Relaxed structures: Li4NH

Biaxial strain was applied to Li4NH in the (100) plane. Positive strain is tensile. The atoms and the rest of the lattice relaxed, so that the only stress is the imposed one.

Li4NH (I41/a), relaxed in PBEsol:
{"group": "I4_1/a", "origin": 2, "cell": {"a": 4.811, "c": 9.812}, "sites": [["H", "4b", 0, 0.25, 0.625], ["Li", "16f", 0.1914, 0.0428, 0.2829], ["N", "4a", 0, 0.25, 0.125]]}

Li4NH (I41/a), -2% biaxial strain in the (100) plane, relaxed in PBEsol:
{"group": "C2/c", "cell": {"a": 6.53, "b": 9.616, "c": 4.719, "beta": 131.22}, "sites": [["H", "4e", 0, 0.4, 0.75], ["Li", "8f", 0.1714, 0.2854, 0.6294], ["Li", "8f", 0.2093, 0.028, 0.7422], ["N", "4e", 0, 0.1289, 0.25]]}

Li4NH (I41/a), -1% biaxial strain in the (100) plane, relaxed in PBEsol:
{"group": "C2/c", "cell": {"a": 6.607, "b": 9.714, "c": 4.766, "beta": 132.36}, "sites": [["H", "4e", 0, 0.3942, 0.75], ["Li", "8f", 0.1759, 0.2848, 0.6329], ["Li", "8f", 0.2091, 0.0289, 0.7475], ["N", "4e", 0, 0.1278, 0.25]]}

Li4NH (I41/a), +1% biaxial strain in the (100) plane, relaxed in PBEsol:
{"group": "C2/c", "cell": {"a": 6.624, "b": 9.91, "c": 4.749, "beta": 132.87}, "sites": [["H", "4e", 0, 0.1092, 0.75], ["Li", "8f", 0.1786, 0.2148, 0.636], ["Li", "8f", 0.209, 0.4697, 0.7523], ["N", "4e", 0, 0.3727, 0.25]]}

Li4NH (I41/a), +2% biaxial strain in the (100) plane, relaxed in PBEsol:
{"group": "C2/c", "cell": {"a": 6.593, "b": 10.008, "c": 4.723, "beta": 131.99}, "sites": [["H", "4e", 0, 0.1045, 0.75], ["Li", "8f", 0.1755, 0.2137, 0.633], ["Li", "8f", 0.2087, 0.4699, 0.7481], ["N", "4e", 0, 0.3717, 0.25]]}

Li4NH (I41/a), +2% biaxial strain in the (100) plane, relaxed in r2SCAN:
{"group": "C2/c", "cell": {"a": 6.693, "b": 10.031, "c": 4.759, "beta": 132.65}, "sites": [["H", "4e", 0, 0.1099, 0.75], ["Li", "8f", 0.1803, 0.2145, 0.636], ["Li", "8f", 0.2063, 0.4695, 0.7502], ["N", "4e", 0, 0.3723, 0.25]]}

Li4NH (I41/a), +2% biaxial strain in the (100) plane, other dimensions held, relaxed in PBEsol:
{"group": "C2/c", "cell": {"a": 6.873, "b": 10.008, "c": 4.811, "beta": 134.43}, "sites": [["H", "4e", 0, 0.1218, 0.75], ["Li", "8f", 0.1902, 0.2159, 0.6464], ["Li", "8f", 0.205, 0.4665, 0.7622], ["N", "4e", 0, 0.3741, 0.25]]}
